Relaxed structures: GdVO4

The amount of W in GdVO4 was varied, by putting it in place of one V atom in cells of 36 and 24 atoms. In each cell the atoms and the lattice relaxed.

W substituting for V in GdVO4 (I41/amd), 25% W, spin-polarized, relaxed in PBEsol (VASP):
{"group": "P-4m2", "cell": {"a": 7.22, "c": 6.387}, "sites": [["Gd", "1a", 0, 0, 0], ["Gd", "1c", 0.5, 0.5, 0.5], ["Gd", "2g", 0, 0.5, 0.764], ["O", "4j", 0, 0.1895, 0.6822], ["O", "4j", 0, 0.3143, 0.0874], ["O", "4k", 0.182, 0.5, 0.432], ["O", "4k", 0.3169, 0.5, 0.8279], ["V", "1b", 0.5, 0.5, 0], ["V", "2g", 0, 0.5, 0.259], ["W", "1d", 0, 0, 0.5]]}

W substituting for V in GdVO4 (I41/amd), 25% W, spin-polarized, relaxed in r2SCAN (VASP):
{"group": "P-4m2", "cell": {"a": 7.235, "c": 6.443}, "sites": [["Gd", "1a", 0, 0, 0], ["Gd", "1c", 0.5, 0.5, 0.5], ["Gd", "2g", 0, 0.5, 0.7633], ["O", "4j", 0, 0.1881, 0.6839], ["O", "4j", 0, 0.3151, 0.0877], ["O", "4k", 0.1815, 0.5, 0.4312], ["O", "4k", 0.3173, 0.5, 0.829], ["V", "1b", 0.5, 0.5, 0], ["V", "2g", 0, 0.5, 0.2584], ["W", "1d", 0, 0, 0.5]]}
